Computed properties of ScTaInC (P-6m2)

This crystal was built from ScNbInC (P-6m2; itself made from Hf2InC by substitution) by replacing Nb by Ta.

How was it computed?
GPAW relaxed the cell in PBEsol, with GPAW's PBE PAW data sets, plane waves to 550 eV, Gaussian smearing of 0.1 eV. That geometry also served for r2SCAN (VASP). A copy was also relaxed with the machine-learned potential PET-OMat-S.

Computing times, on virtual CPUs of a shared server
Method | k-points | One run
PBEsol (GPAW) | 14×14×3 | 3 min on 2 CPUs
r2SCAN (VASP) | 14×14×3 | not given
PET-OMat-S | n/a | under 1 s on 1 CPU
One run is the wall time to compute the 8-atom cell from scratch, at fixed geometry with those k-points, plus any analysis of its bands, orbitals and charges, which differs between methods.

The density of states is a broadened average over interpolated bands, and can be 20% or more from the value at the Fermi level itself. The formation energy's elemental references include diamond-cubic C.

What does the calculation predict?
Method | Formation energy (eV/atom) | Volume per atom (Å³) | Bulk modulus (GPa) | Density of states at E_F (states/eV per atom)
PBEsol | −0.618 | 16.25 | n/a | 0.34
PET-OMat-S | −0.556 | 16.92 | 116 | n/a
r2SCAN | n/a | n/a | n/a | 0.27

It has no band gap in PBEsol, and the states at the Fermi level are mainly Ta d and Sc d.

What is known of its stability?
At 0 K, PET-OMat-S finds no imaginary vibration in a supercell of 32 atoms.

Where are the atoms?
The crystal is hexagonal (P-6m2). Its primitive cell in extended XYZ format, in Å:
8
Lattice="3.1991 0 0 -1.5996 2.7705 0 0 0 14.6677" pbc="T T T"
C 0 0 3.827
C 0 0 10.841
Sc 0 1.847 12.119
Sc 0 1.847 2.549
Ta 1.6 0.924 4.959
Ta 1.6 0.924 9.709
In 1.6 0.924 0
In 0 1.847 7.334